Relaxed structures: TaW3

Biaxial strain was applied to TaW3 in the (110) plane. Positive strain is tensile. The atoms and the rest of the lattice relaxed, so that the only stress is the imposed one.

TaW3 (Pm-3n), -2% biaxial strain in the (110) plane, relaxed in PBEsol (GPAW):
{"group": "Cccm", "cell": {"a": 7.048, "b": 7.346, "c": 4.984}, "sites": [["Ta", "4e", 0.25, 0.25, 0], ["W", "4b", 0, 0.5, 0.25], ["W", "8l", 0.1254, 0.1245, 0.5]]}

TaW3 (Pm-3n), -1% biaxial strain in the (110) plane, relaxed in PBEsol (GPAW):
{"group": "Cccm", "cell": {"a": 7.12, "b": 7.268, "c": 5.035}, "sites": [["Ta", "4e", 0.25, 0.25, 0], ["W", "4b", 0, 0.5, 0.25], ["W", "8l", 0.1251, 0.1248, 0.5]]}

TaW3 (Pm-3n), +1% biaxial strain in the (110) plane, relaxed in PBEsol (GPAW):
{"group": "Cccm", "cell": {"a": 7.119, "b": 7.264, "c": 5.137}, "sites": [["Ta", "4e", 0.25, 0.25, 0], ["W", "4b", 0, 0.5, 0.25], ["W", "8l", 0.1252, 0.1248, 0.5]]}

TaW3 (Pm-3n), +2% biaxial strain in the (110) plane, relaxed in PBEsol (GPAW):
{"group": "Cccm", "cell": {"a": 7.049, "b": 7.336, "c": 5.187}, "sites": [["Ta", "4e", 0.25, 0.25, 0], ["W", "4b", 0, 0.5, 0.25], ["W", "8l", 0.1255, 0.1245, 0.5]]}

TaW3 (Pm-3n), +2% biaxial strain in the (110) plane, other dimensions held, relaxed in PBEsol (GPAW):
{"group": "Cccm", "cell": {"a": 7.192, "b": 7.336, "c": 5.187}, "sites": [["Ta", "4e", 0.25, 0.25, 0], ["W", "4b", 0, 0.5, 0.25], ["W", "8l", 0.1251, 0.1249, 0.5]]}
